Relaxed structures: TaV2

In TaV2, one V atom in 16 was replaced by Mg or Pt. All runs used one cell of 24 atoms, in which the atoms and the lattice relaxed.

Mg substituting for V in TaV2 (Fd-3m), 1 in 16, relaxed in r2SCAN (our DFT code):
{"group": "R-3m", "cell": {"a": 10.001, "c": 12.586}, "sites": [["Mg", "3a", 0, 0, 0], ["Ta", "6c", 0, 0, 0.377], ["Ta", "18h", 0.0058, 0.5029, 0.3739], ["V", "9e", 0, 0.5, 0], ["V", "18g", 0, 0.2518, 0.5], ["V", "18h", 0.0833, 0.1665, 0.1727]]}

Mg substituting for V in TaV2 (Fd-3m), 1 in 16, relaxed in PBEsol (our DFT code):
{"group": "R-3m", "cell": {"a": 9.92, "c": 12.525}, "sites": [["Mg", "3a", 0, 0, 0], ["Ta", "6c", 0, 0, 0.377], ["Ta", "18h", 0.0058, 0.5029, 0.374], ["V", "9e", 0, 0.5, 0], ["V", "18g", 0, 0.2514, 0.5], ["V", "18h", 0.0832, 0.1665, 0.1725]]}

Mg substituting for V in TaV2 (Fd-3m), 1 in 16, relaxed in BEEF-vdW (VASP):
{"group": "R-3m", "cell": {"a": 10.051, "c": 12.645}, "sites": [["Mg", "3a", 0, 0, 0], ["Ta", "6c", 0, 0, 0.3769], ["Ta", "18h", 0.0057, 0.5028, 0.374], ["V", "9e", 0, 0.5, 0], ["V", "18g", 0, 0.2514, 0.5], ["V", "18h", 0.0833, 0.1665, 0.1724]]}

Mg substituting for V in TaV2 (Fd-3m), 1 in 16, relaxed in r2SCAN+rVV10 (our DFT code):
{"group": "R-3m", "cell": {"a": 9.974, "c": 12.55}, "sites": [["Mg", "3a", 0, 0, 0], ["Ta", "6c", 0, 0, 0.377], ["Ta", "18h", 0.0056, 0.5028, 0.3739], ["V", "9e", 0, 0.5, 0], ["V", "18g", 0, 0.2517, 0.5], ["V", "18h", 0.0833, 0.1665, 0.1725]]}

Mg substituting for V in TaV2 (Fd-3m), 1 in 16, relaxed in HSE06 (our DFT code):
{"group": "R-3m", "cell": {"a": 9.971, "c": 12.537}, "sites": [["Mg", "3a", 0, 0, 0], ["Ta", "6c", 0, 0, 0.3769], ["Ta", "18h", 0.0062, 0.5031, 0.3739], ["V", "9e", 0, 0.5, 0], ["V", "18g", 0, 0.2518, 0.5], ["V", "18h", 0.0835, 0.1669, 0.173]]}

Pt substituting for V in TaV2 (Fd-3m), 1 in 16, relaxed in r2SCAN (our DFT code):
{"group": "R-3m", "cell": {"a": 10.022, "c": 12.42}, "sites": [["Pt", "3a", 0, 0, 0], ["Ta", "6c", 0, 0, 0.3753], ["Ta", "18h", 0.0013, 0.5006, 0.3748], ["V", "9e", 0, 0.5, 0], ["V", "18g", 0, 0.2509, 0.5], ["V", "18h", 0.0837, 0.1675, 0.1696]]}

Pt substituting for V in TaV2 (Fd-3m), 1 in 16, relaxed in PBEsol (our DFT code):
{"group": "R-3m", "cell": {"a": 9.944, "c": 12.369}, "sites": [["Pt", "3a", 0, 0, 0], ["Ta", "6c", 0, 0, 0.3753], ["Ta", "18h", 0.001, 0.5005, 0.3748], ["V", "9e", 0, 0.5, 0], ["V", "18g", 0, 0.2507, 0.5], ["V", "18h", 0.0837, 0.1674, 0.1698]]}

Pt substituting for V in TaV2 (Fd-3m), 1 in 16, relaxed in BEEF-vdW (VASP):
{"group": "R-3m", "cell": {"a": 10.066, "c": 12.499}, "sites": [["Pt", "3a", 0, 0, 0], ["Ta", "6c", 0, 0, 0.3754], ["Ta", "18h", 0.0014, 0.5007, 0.3748], ["V", "9e", 0, 0.5, 0], ["V", "18g", 0, 0.2508, 0.5], ["V", "18h", 0.0837, 0.1674, 0.1698]]}

Pt substituting for V in TaV2 (Fd-3m), 1 in 16, relaxed in r2SCAN+rVV10 (our DFT code):
{"group": "R-3m", "cell": {"a": 9.992, "c": 12.395}, "sites": [["Pt", "3a", 0, 0, 0], ["Ta", "6c", 0, 0, 0.3753], ["Ta", "18h", 0.0012, 0.5006, 0.3748], ["V", "9e", 0, 0.5, 0], ["V", "18g", 0, 0.2509, 0.5], ["V", "18h", 0.0837, 0.1675, 0.1696]]}

Pt substituting for V in TaV2 (Fd-3m), 1 in 16, relaxed in HSE06 (our DFT code):
{"group": "R-3m", "cell": {"a": 9.987, "c": 12.382}, "sites": [["Pt", "3a", 0, 0, 0], ["Ta", "6c", 0, 0, 0.3754], ["Ta", "18h", 0.0013, 0.5007, 0.3749], ["V", "9e", 0, 0.5, 0], ["V", "18g", 0, 0.251, 0.5], ["V", "18h", 0.084, 0.1679, 0.1696]]}
